Relaxed structures: Rb2IrO2F4

In Rb2IrO2F4, one O atom in 8 was replaced by N, S or Se. All runs used one cell of 36 atoms, in which the atoms and the lattice relaxed.

N substituting for O in Rb2IrO2F4 (C2/m), 1 in 8, spin-polarized, relaxed in r2SCAN:
36
Lattice="0.125 6.0492 -4.7908 -0.125 6.0492 4.7908 10.2124 0 0.0784" pbc="T T T"
Ir 0.157 6.049 -4.746
N 1.467 6.049 -3.664
Rb 6.898 6.049 -3.344
Rb 8.556 2.993 -1.358
Rb 3.508 6.049 -1.352
Rb 8.556 9.106 -1.358
O 3.699 3.034 -1.052
F 0.865 4.608 -1.059
O 8.819 6.049 -1.057
F 0.865 7.49 -1.059
O 3.699 9.064 -1.052
F 0.859 1.441 -1.023
F 5.948 1.584 -0.979
F 5.969 4.46 -0.971
F 5.969 7.639 -0.971
F 5.948 10.515 -0.979
F 0.859 10.657 -1.023
Ir 5.1 3.024 0.047
Ir 0.006 6.049 -0.038
Ir 5.1 9.074 0.047
F 9.334 1.451 1.108
F 4.229 1.585 1.064
F 4.251 4.47 1.074
F 9.364 4.604 1.058
O 1.402 6.049 1.069
F 9.364 7.495 1.058
F 4.251 7.629 1.074
F 4.229 10.513 1.064
F 9.334 10.648 1.108
O 6.493 3.016 1.155
O 6.493 9.082 1.155
Rb 1.649 3.083 1.443
Rb 1.649 9.015 1.443
Rb 6.794 6.049 1.5
Rb 3.353 6.049 3.369
O 8.704 6.049 3.792

N substituting for O in Rb2IrO2F4 (C2/m), 1 in 8, spin-polarized, relaxed in PBEsol:
36
Lattice="0.1548 6.0293 -4.8377 -0.1548 6.0293 4.8377 10.1727 0 0.0146" pbc="T T T"
Ir 0.188 6.029 -4.797
N 1.492 6.029 -3.697
Rb 6.909 6.029 -3.43
Rb 8.522 2.985 -1.414
Rb 3.489 6.029 -1.381
Rb 8.522 9.074 -1.414
O 3.684 3.025 -1.096
F 0.865 4.594 -1.065
O 8.775 6.029 -1.125
F 0.865 7.465 -1.065
O 3.684 9.033 -1.096
F 0.868 1.439 -1.02
F 5.931 1.581 -1.006
F 5.95 4.447 -0.996
F 5.95 7.611 -0.996
F 5.931 10.478 -1.006
F 0.868 10.619 -1.02
Ir 5.078 3.016 0.019
Ir 0.008 6.029 -0.041
Ir 5.078 9.042 0.019
F 9.287 1.448 1.034
F 4.202 1.582 1.031
F 4.225 4.455 1.044
F 9.326 4.59 0.996
F 9.326 7.468 0.996
F 4.225 7.604 1.044
F 4.202 10.477 1.031
F 9.287 10.61 1.034
O 6.468 3.006 1.136
O 1.411 6.029 1.066
O 6.468 9.053 1.136
Rb 1.64 3.071 1.442
Rb 1.64 8.987 1.442
Rb 6.775 6.029 1.463
Rb 3.307 6.029 3.383
O 8.642 6.029 3.759

S substituting for O in Rb2IrO2F4 (C2/m), 1 in 8, spin-polarized, relaxed in r2SCAN:
36
Lattice="0.0793 6.1076 -4.8653 -0.0793 6.1076 4.8653 10.2933 0 0.1756" pbc="T T T"
S 1.64 6.108 -3.58
Rb 6.929 6.108 -3.317
Rb 8.617 3.068 -1.349
Rb 8.617 9.147 -1.349
Rb 3.641 6.108 -1.112
F 0.83 4.654 -1.041
O 8.904 6.108 -1.001
F 0.83 7.562 -1.041
F 6.004 1.6 -0.896
O 3.745 3.042 -0.923
F 6.024 4.476 -0.886
F 6.024 7.739 -0.886
O 3.745 9.173 -0.923
F 6.004 10.615 -0.896
Ir 5.171 3.034 0.146
Ir 10.265 6.108 0.145
Ir 5.171 9.181 0.146
F 9.324 1.464 1.035
O 1.403 6.108 1.038
F 9.324 10.751 1.035
F 4.332 1.6 1.184
O 6.569 3.04 1.245
F 4.332 4.484 1.192
F 9.403 4.672 1.16
F 9.403 7.543 1.16
F 4.332 7.731 1.192
O 6.569 9.175 1.245
F 4.332 10.615 1.184
Rb 1.667 3.215 1.47
Rb 1.667 9 1.47
Rb 6.841 6.108 1.578
Rb 3.447 6.108 3.434
F 0.691 4.666 3.679
F 0.691 7.55 3.679
O 8.708 6.108 3.812
Ir 10.139 6.108 4.902

S substituting for O in Rb2IrO2F4 (C2/m), 1 in 8, spin-polarized, relaxed in PBEsol:
36
Lattice="0.1026 6.0756 -4.9182 -0.1026 6.0756 4.9182 10.2301 0 0.1273" pbc="T T T"
S 1.686 6.076 -3.66
Rb 6.925 6.076 -3.405
Rb 8.548 3.04 -1.379
Rb 8.548 9.111 -1.379
F 0.85 4.635 -1.084
Rb 3.6 6.076 -1.127
O 8.839 6.076 -1.073
F 0.85 7.516 -1.084
F 5.958 1.59 -0.898
O 3.704 3.024 -0.93
F 5.975 4.453 -0.896
F 5.975 7.698 -0.896
O 3.704 9.127 -0.93
F 5.958 10.561 -0.898
Ir 5.127 3.019 0.147
Ir 10.219 6.076 0.057
Ir 5.127 9.132 0.147
F 9.274 1.454 0.982
O 1.402 6.076 1.031
F 9.274 10.697 0.982
F 9.358 4.643 1.078
F 9.358 7.508 1.078
F 4.296 1.596 1.193
O 6.542 3.039 1.231
F 4.289 4.464 1.191
F 4.289 7.688 1.191
O 6.542 9.113 1.231
F 4.296 10.556 1.193
Rb 1.64 3.198 1.478
Rb 6.832 6.076 1.542
Rb 1.64 8.954 1.478
Rb 3.394 6.076 3.456
F 0.671 4.636 3.715
F 0.671 7.515 3.715
O 8.636 6.076 3.8
Ir 10.066 6.076 4.897

Se substituting for O in Rb2IrO2F4 (C2/m), 1 in 8, spin-polarized, relaxed in r2SCAN:
36
Lattice="0.0634 6.1317 -4.9013 -0.0634 6.1317 4.9013 10.3383 0 0.2096" pbc="T T T"
Se 1.675 6.132 -3.551
Rb 6.944 6.132 -3.318
Rb 8.646 3.084 -1.347
Rb 8.646 9.179 -1.347
F 0.803 4.673 -1.051
F 0.803 7.591 -1.051
Rb 3.707 6.132 -1.036
O 8.938 6.132 -0.983
F 6.033 1.609 -0.869
O 3.769 3.05 -0.874
F 6.056 4.484 -0.856
F 6.056 7.78 -0.856
O 3.769 9.214 -0.874
F 6.033 10.654 -0.869
Ir 5.207 3.041 0.181
Ir 10.29 6.132 0.174
Ir 5.207 9.222 0.181
F 9.324 1.462 1.026
O 1.404 6.132 1.007
F 9.324 10.801 1.026
F 4.378 1.606 1.224
F 4.373 4.494 1.235
F 9.435 4.697 1.191
F 9.435 7.567 1.191
F 4.373 7.769 1.235
F 4.378 10.657 1.224
O 6.606 3.051 1.28
O 6.606 9.212 1.28
Rb 1.685 3.288 1.48
Rb 1.685 8.975 1.48
Rb 6.88 6.132 1.608
Rb 3.511 6.132 3.457
F 0.685 4.694 3.673
F 0.685 7.57 3.673
O 8.734 6.132 3.821
Ir 10.157 6.132 4.923

Se substituting for O in Rb2IrO2F4 (C2/m), 1 in 8, spin-polarized, relaxed in PBEsol:
36
Lattice="0.0938 6.0989 -4.9737 -0.0938 6.0989 4.9737 10.2421 0 0.1473" pbc="T T T"
Se 1.753 6.099 -3.682
Rb 6.949 6.099 -3.444
Rb 8.535 3.05 -1.374
Rb 8.535 9.148 -1.374
F 0.824 4.66 -1.155
F 0.824 7.538 -1.155
Rb 3.652 6.099 -1.05
O 8.824 6.099 -1.099
F 5.957 1.59 -0.839
O 3.697 3.017 -0.846
F 5.973 4.448 -0.847
F 5.973 7.75 -0.847
O 3.697 9.181 -0.846
F 5.957 10.608 -0.839
Ir 10.217 6.099 0.019
Ir 5.134 3.019 0.212
Ir 5.134 9.179 0.212
F 9.281 1.456 0.943
F 9.281 10.742 0.943
O 1.405 6.099 0.958
F 9.366 4.67 1.055
F 9.366 7.528 1.055
F 4.322 1.602 1.278
O 6.561 3.053 1.284
F 4.304 4.47 1.259
F 4.304 7.727 1.259
O 6.561 9.145 1.284
F 4.322 10.596 1.278
Rb 1.617 3.274 1.47
Rb 1.617 8.924 1.47
Rb 6.873 6.099 1.552
Rb 3.452 6.099 3.456
F 0.667 4.663 3.697
F 0.667 7.535 3.697
O 8.637 6.099 3.829
Ir 10.081 6.099 4.908
